Relaxed structures: WO3

In WO3, every O atom was replaced by S or Se. Each began in the structure of WO3, and the atoms and the lattice relaxed within its symmetry.

WSe3 (P4/nmm), unstable to distortion according to a learned potential, relaxed in PBE (Quantum ESPRESSO) (doubtful):
{"group": "P4/nmm", "origin": 2, "cell": {"a": 6.702, "c": 6.636}, "sites": [["Se", "2c", 0.25, 0.25, 0.4368], ["Se", "4d", 0, 0, 0], ["W", "2c", 0.25, 0.25, 0.0954]]}
